Cs2HBr (P4/mmm)

This crystal was built from Tl2ClBr (P4/mmm; itself made from TlCl by substitution) by replacing Tl by Cs, then replacing Cl by H.

We optimised the atoms and lattice with plane-wave PBE in Quantum ESPRESSO, keeping the symmetry. We then ran the hybrid HSE06@PBE (GPAW) on the result. For comparison we relaxed it with the machine-learned potential PET-MAD-S 1.6 and SCAN (GPAW).

Computing times, on virtual CPUs of a shared server
Method | k-points | One run
PBE (Quantum ESPRESSO) | 6×6×3 | not given
SCAN (GPAW) | 6×6×3 | 1.8 min on 4 CPUs
HSE06@PBE (GPAW) | 4×4×2 | 76 s on 2 CPUs
PET-MAD-S 1.6 | n/a | under 1 s on 1 CPU
One run is the wall time to compute the 4-atom cell from scratch, at fixed geometry with those k-points, plus any analysis of its bands, orbitals and charges, which differs between methods.

A machine-learned potential finds that this structure, once disturbed, distorts and gains at least 22 meV per atom. The formation energy's elemental references include the Br2 molecule.

Band gap (eV): PBE gives 2.87, HSE06@PBE gives 3.80, SCAN gives 3.50
Formation energy (eV/atom): PBE gives −0.955, PET-MAD-S 1.6 gives −1.176, SCAN gives −1.164
Volume per atom (Å³): PBE gives 36.29, PET-MAD-S 1.6 gives 34.83, SCAN gives 34.53
Mean static permittivity: PBE gives 22.4
Long-wavelength refractive index: PBE gives 1.78
Highest TO phonon at Γ (cm⁻¹): PBE gives 449, PET-MAD-S 1.6 gives 469

In PBE the gap is indirect; the valence edge is mainly H s; the conduction edge is mainly Cs s.

At 0 K, PBE finds no imaginary vibration at the zone centre, though PET-MAD-S 1.6 finds almost no stiffness against one strain.

The crystal is tetragonal (P4/mmm). Its primitive cell in POSCAR format:
Cs2HBr
1.0
4.1596 0 0
0 4.1596 0
0 0 8.389
H Br Cs
1 1 2
Direct
0.5 0.5 0.5
0.5 0.5 0
0 0 0.7311
0 0 0.2689